Relaxed structures: Fe2Rh5Si

In Fe2Rh5Si, every Rh atom was replaced by Ru, Ir or Au. Each began in the structure of Fe2Rh5Si, and the atoms and the lattice relaxed within its symmetry.

Fe2Rh5Si (Pbam), spin-polarized, relaxed in PBEsol (our DFT code):
{"group": "Pbam", "cell": {"a": 5.198, "b": 10.122, "c": 3.95}, "sites": [["Fe", "4g", 0.166, 0.1389, 0], ["Rh", "2b", 0, 0, 0.5], ["Rh", "4g", 0.177, 0.3938, 0], ["Rh", "4h", 0.0966, 0.7358, 0.5], ["Si", "2d", 0, 0.5, 0.5]]}

Fe2Rh5Si (Pbam), spin-polarized, relaxed in SOGGA (VASP):
{"group": "Pbam", "cell": {"a": 5.179, "b": 10.095, "c": 3.936}, "sites": [["Fe", "4g", 0.1672, 0.1387, 0], ["Rh", "2b", 0, 0, 0.5], ["Rh", "4g", 0.1774, 0.3934, 0], ["Rh", "4h", 0.0952, 0.7366, 0.5], ["Si", "2d", 0, 0.5, 0.5]]}

Fe2Rh5Si (Pbam), spin-polarized, relaxed in BEEF-vdW (VASP):
{"group": "Pbam", "cell": {"a": 5.277, "b": 10.208, "c": 4.066}, "sites": [["Fe", "4g", 0.1584, 0.1378, 0], ["Rh", "2b", 0, 0, 0.5], ["Rh", "4g", 0.172, 0.3935, 0], ["Rh", "4h", 0.1114, 0.732, 0.5], ["Si", "2d", 0, 0.5, 0.5]]}

Fe2Rh5Si (Pbam), spin-polarized, relaxed in r2SCAN+rVV10 (our DFT code):
{"group": "Pbam", "cell": {"a": 5.195, "b": 10.032, "c": 4.044}, "sites": [["Fe", "4g", 0.1565, 0.1365, 0], ["Rh", "2b", 0, 0, 0.5], ["Rh", "4g", 0.1697, 0.3924, 0], ["Rh", "4h", 0.1198, 0.731, 0.5], ["Si", "2d", 0, 0.5, 0.5]]}

Fe2Rh5Si (Pbam), spin-polarized, relaxed in HSE06 (our DFT code):
{"group": "Pbam", "cell": {"a": 5.217, "b": 10.027, "c": 4.067}, "sites": [["Fe", "4g", 0.1521, 0.1366, 0], ["Rh", "2b", 0, 0, 0.5], ["Rh", "4g", 0.1666, 0.3924, 0], ["Rh", "4h", 0.1244, 0.7303, 0.5], ["Si", "2d", 0, 0.5, 0.5]]}

Fe2Ru5Si (Pbam), spin-polarized, not the ground state, relaxed in PBEsol (our DFT code):
{"group": "Pbam", "cell": {"a": 5.142, "b": 10.12, "c": 3.864}, "sites": [["Fe", "4g", 0.1706, 0.1413, 0], ["Ru", "2b", 0, 0, 0.5], ["Ru", "4g", 0.181, 0.3911, 0], ["Ru", "4h", 0.0804, 0.7489, 0.5], ["Si", "2d", 0, 0.5, 0.5]]}

Fe2Ru5Si (Pbam), spin-polarized, not the ground state, relaxed in HSE06 (our DFT code):
{"group": "Pbam", "cell": {"a": 5.144, "b": 9.937, "c": 4.074}, "sites": [["Fe", "4g", 0.1516, 0.1347, 0], ["Ru", "2b", 0, 0, 0.5], ["Ru", "4g", 0.1623, 0.3905, 0], ["Ru", "4h", 0.1272, 0.7362, 0.5], ["Si", "2d", 0, 0.5, 0.5]]}

Fe2Ir5Si (Pbam), spin-polarized, not the ground state, relaxed in PBEsol (our DFT code):
{"group": "Pbam", "cell": {"a": 5.278, "b": 10.369, "c": 3.86}, "sites": [["Fe", "4g", 0.1793, 0.1395, 0], ["Ir", "2b", 0, 0, 0.5], ["Ir", "4g", 0.1822, 0.394, 0], ["Ir", "4h", 0.0704, 0.7439, 0.5], ["Si", "2d", 0, 0.5, 0.5]]}

Fe2Ir5Si (Pbam), spin-polarized, not the ground state, relaxed in HSE06 (our DFT code):
{"group": "Pbam", "cell": {"a": 5.233, "b": 10.166, "c": 4.076}, "sites": [["Fe", "4g", 0.1569, 0.1365, 0], ["Ir", "2b", 0, 0, 0.5], ["Ir", "4g", 0.1691, 0.3917, 0], ["Ir", "4h", 0.1179, 0.73, 0.5], ["Si", "2d", 0, 0.5, 0.5]]}

Fe2Au5Si (Pbam), spin-polarized, not the ground state, relaxed in PBEsol (our DFT code):
{"group": "Pbam", "cell": {"a": 5.473, "b": 10.761, "c": 4.202}, "sites": [["Au", "2b", 0, 0, 0.5], ["Au", "4g", 0.1969, 0.3984, 0], ["Au", "4h", 0.0584, 0.7326, 0.5], ["Fe", "4g", 0.1867, 0.1416, 0], ["Si", "2d", 0, 0.5, 0.5]]}

Fe2Au5Si (Pbam), spin-polarized, not the ground state, relaxed in BEEF-vdW (VASP):
{"group": "Pbam", "cell": {"a": 5.672, "b": 10.921, "c": 4.333}, "sites": [["Au", "2b", 0, 0, 0.5], ["Au", "4g", 0.1905, 0.3962, 0], ["Au", "4h", 0.0807, 0.7301, 0.5], ["Fe", "4g", 0.1793, 0.1382, 0], ["Si", "2d", 0, 0.5, 0.5]]}

Fe2Au5Si (Pbam), spin-polarized, not the ground state, relaxed in r2SCAN+rVV10 (our DFT code):
{"group": "Pbam", "cell": {"a": 5.662, "b": 10.715, "c": 4.181}, "sites": [["Au", "2b", 0, 0, 0.5], ["Au", "4g", 0.2003, 0.3994, 0], ["Au", "4h", 0.0644, 0.7305, 0.5], ["Fe", "4g", 0.1871, 0.1428, 0], ["Si", "2d", 0, 0.5, 0.5]]}

Fe2Au5Si (Pbam), spin-polarized, not the ground state, relaxed in HSE06 (our DFT code):
{"group": "Pbam", "cell": {"a": 5.659, "b": 10.722, "c": 4.326}, "sites": [["Au", "2b", 0, 0, 0.5], ["Au", "4g", 0.1964, 0.4042, 0], ["Au", "4h", 0.0658, 0.7301, 0.5], ["Fe", "4g", 0.1826, 0.1494, 0], ["Si", "2d", 0, 0.5, 0.5]]}

Fe2Au5Si (Pbam), held on the lattice of Fe2Rh5Si, spin-polarized, relaxed in r2SCAN (our DFT code):
{"group": "Pbam", "cell": {"a": 5.212, "b": 10.06, "c": 4.058}, "sites": [["Au", "2b", 0, 0, 0.5], ["Au", "4g", 0.1865, 0.3963, 0], ["Au", "4h", 0.0856, 0.7331, 0.5], ["Fe", "4g", 0.1772, 0.1392, 0], ["Si", "2d", 0, 0.5, 0.5]]}

Fe2Au5Si (Pbam), held on the lattice of Fe2Rh5Si, spin-polarized, relaxed in PBEsol (our DFT code):
{"group": "Pbam", "cell": {"a": 5.198, "b": 10.122, "c": 3.95}, "sites": [["Au", "2b", 0, 0, 0.5], ["Au", "4g", 0.1999, 0.3935, 0], ["Au", "4h", 0.0571, 0.7367, 0.5], ["Fe", "4g", 0.1948, 0.1374, 0], ["Si", "2d", 0, 0.5, 0.5]]}

Fe2Au5Si (Pbam), held on the lattice of Fe2Rh5Si, spin-polarized, relaxed in HSE06 (our DFT code):
{"group": "Pbam", "cell": {"a": 5.216, "b": 10.028, "c": 4.067}, "sites": [["Au", "2b", 0, 0, 0.5], ["Au", "4g", 0.1888, 0.3984, 0], ["Au", "4h", 0.0812, 0.7333, 0.5], ["Fe", "4g", 0.1789, 0.1422, 0], ["Si", "2d", 0, 0.5, 0.5]]}
